Relaxed structures: Ge4Si3

One point defect at a time was put into Ge4Si3: Si vacancy (site 5 of 6); Ge-on-Si antisite (site 6 of 6); Ge vacancy (site 6 of 8). The perfect cell has 42 atoms. Its lattice was held, and the atoms relaxed.

Ge4Si3 (Cm), relaxed in PBEsol (Quantum ESPRESSO):
{"group": "Cm", "cell": {"a": 6.811, "b": 3.933, "c": 22.553, "beta": 95.78}, "sites": [["Ge", "2a", 0.0004, 0, 0.001], ["Ge", "2a", 0.106, 0, 0.3182], ["Ge", "2a", 0.1426, 0, 0.4276], ["Ge", "2a", 0.2498, 0, 0.7494], ["Ge", "2a", 0.2863, 0, 0.859], ["Ge", "2a", 0.3218, 0.5, 0.4653], ["Ge", "2a", 0.3582, 0.5, 0.5746], ["Ge", "2a", 0.392, 0, 0.1762], ["Si", "2a", 0.0366, 0.5, 0.6098], ["Si", "2a", 0.0714, 0.5, 0.7142], ["Si", "2a", 0.1789, 0.5, 0.0365], ["Si", "2a", 0.2136, 0.5, 0.1408], ["Si", "2a", 0.4276, 0, 0.2831], ["Si", "2a", 0.4647, 0.5, 0.8941]]}

A neutral Si vacancy (site 5 of 6) in Ge4Si3 (Cm), 42-atom cell, relaxed in PBEsol (Quantum ESPRESSO):
41
Lattice="0 -6.8114 0 5.8988 3.4057 0 -1.9663 1.1352 22.4387" pbc="T T T"
Ge 1.956 -3.4 0.095
Ge 0.013 0.008 0.095
Ge 3.932 -0.015 0.095
Si 1.951 -3.397 2.534
Si 0.02 0.01 2.535
Si 3.934 -0.022 2.535
Ge 3.934 -2.322 3.368
Ge -0.041 -2.247 3.365
Ge 2.012 1.159 3.368
Ge 3.932 -2.493 5.885
Ge -0.191 -2.16 5.881
Ge 2.159 1.247 5.885
Si 0 -4.54 6.435
Si 1.966 -1.135 6.435
Si 3.93 2.272 7.804
Si 0 -4.54 8.744
Si 1.966 -1.135 8.744
Ge 2.104 -3.485 9.325
Ge -0.14 -0.08 9.323
Ge 3.932 0.161 9.323
Ge 2.013 -3.433 11.827
Ge -0.051 -0.028 11.825
Ge 3.931 0.058 11.825
Ge 0.022 -2.283 12.743
Ge 3.931 -2.241 12.743
Ge 1.94 1.121 12.743
Ge 0.01 -2.276 15.236
Ge 3.933 -2.255 15.236
Ge 1.954 1.127 15.236
Si 3.931 2.272 16.039
Si 0.001 -4.539 16.074
Si 1.966 -1.137 16.074
Ge 0.003 -4.539 18.506
Ge 1.966 -1.139 18.506
Ge 3.93 2.272 18.483
Si 1.969 -3.407 19.343
Si -0.003 -0.002 19.321
Si 3.933 0.003 19.321
Si 1.969 -3.407 21.728
Si -0.001 -0.002 21.695
Si 3.934 0.002 21.695

A neutral Ge-on-Si antisite (site 6 of 6) in Ge4Si3 (Cm), 42-atom cell, relaxed in PBEsol (Quantum ESPRESSO):
42
Lattice="0 -6.8114 0 5.8988 3.4057 0 -1.9663 1.1352 22.4387" pbc="T T T"
Si 1.966 -3.406 2.375
Ge 0 0 2.372
Si 3.933 0 2.375
Ge 0 -2.306 3.179
Ge 3.902 -2.253 3.179
Ge 1.997 1.153 3.179
Ge 0 -2.275 5.633
Ge 3.929 -2.268 5.632
Ge 1.97 1.137 5.633
Si 0 -4.544 6.42
Si 1.964 -1.134 6.42
Si 3.935 2.272 6.42
Si 0 -4.543 8.762
Si 1.964 -1.134 8.762
Si 3.935 2.272 8.762
Ge 1.966 -3.406 9.548
Ge 3.932 0 9.548
Ge 0 0 9.555
Ge 1.966 -3.406 11.998
Ge 0 0 12.003
Ge 3.932 0.001 11.998
Ge 0 -2.271 12.847
Ge 3.932 -2.27 12.844
Ge 1.967 1.136 12.847
Ge 0.001 -2.271 15.298
Ge 3.933 -2.271 15.294
Ge 1.967 1.135 15.298
Si -0.001 -4.542 16.083
Si 1.968 -1.136 16.083
Si 3.933 2.272 16.083
Ge -0.002 -4.543 18.479
Ge 1.969 -1.137 18.479
Ge 3.933 2.273 18.479
Si 1.963 -3.408 19.27
Si 0.004 -0.002 19.27
Si 3.933 0.004 19.27
Si 1.961 -3.408 21.609
Si 0.005 -0.003 21.609
Si 3.932 0.006 21.609
Ge -0.001 -2.27 22.412
Ge 3.932 -2.27 22.369
Ge 1.966 1.136 22.412

A neutral Ge vacancy (site 6 of 8) in Ge4Si3 (Cm), 42-atom cell, relaxed in PBEsol (Quantum ESPRESSO):
41
Lattice="0 -6.8114 0 5.8988 3.4057 0 -1.9663 1.1352 22.4387" pbc="T T T"
Ge 1.966 -3.402 0.033
Ge 0.002 -0.001 0.046
Ge 3.93 -0.001 0.033
Si 1.97 -3.406 2.454
Si 0.005 -0.003 2.471
Si 3.934 -0.003 2.454
Ge 0.003 -2.28 3.276
Ge 3.932 -2.27 3.274
Ge 1.976 1.138 3.276
Ge 0.006 -2.287 5.762
Ge 3.93 -2.269 5.76
Ge 1.984 1.138 5.762
Si 0.007 -4.57 6.579
Si 1.955 -1.128 6.572
Si 3.961 2.279 6.579
Si 1.971 -1.138 8.94
Si 0.01 -4.558 8.952
Si 3.953 2.27 8.952
Ge 1.976 -3.41 9.715
Ge 3.941 -0.006 9.715
Ge 0.018 -0.01 9.837
Ge 1.96 -3.401 12.184
Ge 3.925 0.003 12.184
Ge 4.289 -2.476 12.715
Ge -0.008 -1.828 12.689
Ge 1.579 0.921 12.689
Ge 3.949 -2.28 15.22
Ge -0.008 -2.233 15.207
Ge 1.93 1.124 15.207
Si -0.007 -4.524 16.034
Si 1.965 -1.135 16.035
Si 3.914 2.268 16.034
Ge -0.003 -4.525 18.462
Ge 1.97 -1.137 18.462
Ge 3.918 2.265 18.462
Si 1.964 -3.402 19.296
Si -0.005 0.003 19.268
Si 3.928 0.001 19.296
Si -0.002 0.001 21.638
Si 1.967 -3.404 21.657
Si 3.931 -0.001 21.657
